Relaxed structures: Ag3Al

Films of Ag3Al with (100) faces were cut to different thicknesses. Each has the bulk's composition, and bare surfaces. Indices refer to the conventional cell of the ordered crystal (Pmmn). On the hexagonal axes of the simpler crystal in which Al and Ag aren't told apart, (100) is of the type {0001}. The in-plane lattice was held at the bulk's, and all atoms relaxed.

Ag3Al (Pmmn), relaxed in r2SCAN (VASP):
{"group": "Pmmn", "origin": 2, "cell": {"a": 4.633, "b": 5.686, "c": 5.049}, "sites": [["Ag", "2b", 0.25, 0.75, 0.351], ["Ag", "4e", 0.25, 0.5004, 0.8364], ["Al", "2a", 0.25, 0.25, 0.3287]]}

The (100) surface of Ag3Al (Pmmn), 4.6 Å film, relaxed in r2SCAN (VASP):
8
Lattice="5.6868 0 0 0 5.0488 0 0 0 15.2962" pbc="T T F"
Ag 0 1.722 6.432
Ag 1.439 4.232 6.43
Ag 4.248 4.232 6.43
Al 2.843 1.675 6.639
Al 0 3.374 8.657
Ag 1.404 0.817 8.866
Ag 4.282 0.817 8.866
Ag 2.843 3.327 8.864

The (100) surface of Ag3Al (Pmmn), 4.6 Å film, relaxed in PBEsol (VASP):
8
Lattice="5.6285 0 0 0 5.0057 0 0 0 15.2962" pbc="T T F"
Ag 0 1.703 6.441
Ag 1.421 4.196 6.443
Ag 4.207 4.196 6.443
Al 2.814 1.667 6.639
Al 0 3.339 8.657
Ag 1.393 0.81 8.853
Ag 4.236 0.81 8.853
Ag 2.814 3.303 8.855

The (100) surface of Ag3Al (Pmmn), 6.9 Å film, relaxed in r2SCAN (VASP):
12
Lattice="5.6868 0 0 0 5.0488 0 0 0 17.5924" pbc="T T F"
Ag 0 1.741 6.43
Ag 1.433 4.227 6.446
Ag 4.254 4.227 6.446
Al 2.843 1.691 6.493
Ag 1.421 0.823 8.796
Ag 4.266 0.823 8.796
Ag 2.843 3.283 8.796
Al 0 3.366 8.796
Al 2.843 1.691 11.099
Ag 1.433 4.227 11.146
Ag 4.254 4.227 11.146
Ag 0 1.741 11.162

The (100) surface of Ag3Al (Pmmn), 6.9 Å film, relaxed in PBEsol (VASP):
12
Lattice="5.6285 0 0 0 5.0057 0 0 0 17.5924" pbc="T T F"
Ag 0 1.72 6.444
Al 2.814 1.684 6.517
Ag 1.413 4.191 6.468
Ag 4.215 4.191 6.468
Ag 1.407 0.815 8.796
Ag 4.222 0.815 8.796
Al 0 3.325 8.796
Ag 2.814 3.268 8.796
Ag 0 1.72 11.148
Al 2.814 1.684 11.075
Ag 1.413 4.191 11.125
Ag 4.215 4.191 11.125

The (100) surface of Ag3Al (Pmmn), 9.2 Å film, relaxed in r2SCAN (VASP):
16
Lattice="5.6868 0 0 0 5.0488 0 0 0 19.8885" pbc="T T F"
Ag 0 1.742 6.406
Ag 1.445 4.224 6.439
Ag 4.242 4.224 6.439
Al 2.843 1.718 6.468
Al 0 3.376 8.724
Ag 1.427 0.812 8.773
Ag 4.259 0.812 8.773
Ag 2.843 3.261 8.837
Ag 0 1.788 11.052
Ag 1.416 4.237 11.115
Ag 4.271 4.237 11.115
Al 2.843 1.673 11.164
Ag 1.399 0.824 13.45
Ag 4.288 0.824 13.45
Al 0 3.331 13.421
Ag 2.843 3.306 13.482

The (100) surface of Ag3Al (Pmmn), 9.2 Å film, relaxed in PBEsol (VASP):
16
Lattice="5.6285 0 0 0 5.0057 0 0 0 19.8885" pbc="T T F"
Ag 0 1.72 6.439
Al 2.814 1.703 6.502
Ag 1.424 4.188 6.467
Ag 4.204 4.188 6.467
Al 0 3.333 8.736
Ag 1.414 0.802 8.786
Ag 4.214 0.802 8.786
Ag 2.814 3.242 8.84
Ag 0 1.764 11.049
Ag 1.4 4.204 11.103
Ag 4.229 4.204 11.103
Al 2.814 1.673 11.152
Ag 1.39 0.818 13.421
Ag 4.239 0.818 13.421
Al 0 3.302 13.387
Ag 2.814 3.286 13.45
